NbRuPtAl (I-4m2)

NbRuPtAl was modelled from NbRuNiAl (I-4m2; itself made from NbAl3 by substitution) by replacing Ni by Pt.

Our DFT code relaxed the cell in r2SCAN, with our DFT code's soft PAW datasets, plane waves to 500 eV, Gaussian smearing of 0.1 eV. A copy was also relaxed with the hybrid HSE06 (our DFT code) and PBEsol (our DFT code).

Computing times, on virtual CPUs of a shared AMD EPYC server
Method | k-points | One run
r2SCAN (our DFT code) | 12×12×12 | 53 s on 1 CPU
r2SCAN (GPAW) | 12×12×12 | not given
PBEsol (our DFT code) | 12×12×12 | 55 s on 1 CPU
r2SCAN (our DFT code, second run) | 12×12×12 | 31 s on 1 CPU
r2SCAN-L (VASP) | 12×12×12 | not given
HSE06 (our DFT code) | 10×10×10 | 37 s on 6 CPUs
RPA@r2SCAN (VASP) | n/a | not given
One run is the wall time to compute the 4-atom cell from scratch, at fixed geometry with those k-points, plus any analysis of its bands, orbitals and charges, which differs between methods. The RPA's time for a cell covers about twenty starts of its program, on the primitive cell and several k-meshes, which count as one run.

HSE06 tends to make a metal's bands too wide and its moments too large, so a GGA is often nearer to measurement. The density of states is a broadened average over interpolated bands, and can be 20% or more from the value at the Fermi level itself.

The crystal is tetragonal (I-4m2). Its primitive cell in JSON:
{"lattice_angstrom": [[0.0, -4.0567, 0.0], [-4.0567, 0.0, 0.0], [2.0283, -2.0283, -3.6753]], "species": ["Al", "Pt", "Nb", "Ru"], "fractional": [[0.5, 0.5, 0.0], [0.25, 0.25, 0.5], [0.0, 0.0, 0.0], [0.75, 0.75, 0.5]]}

At 0 K, r2SCAN finds no imaginary vibration at the zone centre, though the machine-learned potential SevenNet-l3i5 finds a vibration that is very soft or unstable. The RPA's numerical error is about 5 meV per atom in a crystal with a clear gap and 15 in one without, or at times three times that, so it doesn't resolve smaller differences. In RPA@r2SCAN (VASP), at the r2SCAN geometry, this crystal's formation energy from the elements is −0.662 eV/atom.

Property | Method and value
Formation energy (eV/atom) | r2SCAN gives −0.701, HSE06 gives −0.827, PBEsol gives −0.629
Volume per atom (Å³) | r2SCAN gives 15.12, HSE06 gives 14.95, PBEsol gives 14.90
Bulk modulus (GPa) | HSE06 gives 243, PBEsol gives 238
Density of states at E_F (states/eV per atom) | r2SCAN gives 0.29, HSE06 gives 0.14, PBEsol gives 0.39
Shear modulus (GPa) | HSE06 gives 87, PBEsol gives 69
Highest phonon at Γ (cm⁻¹) | r2SCAN gives 320, HSE06 gives 324, PBEsol gives 321

It has no band gap in r2SCAN, and the states at the Fermi level are mainly Nb d and Ru d. It has none in HSE06 either. The machine-learned potential SevenNet-l3i5 disagrees on the shear modulus, giving 42 GPa.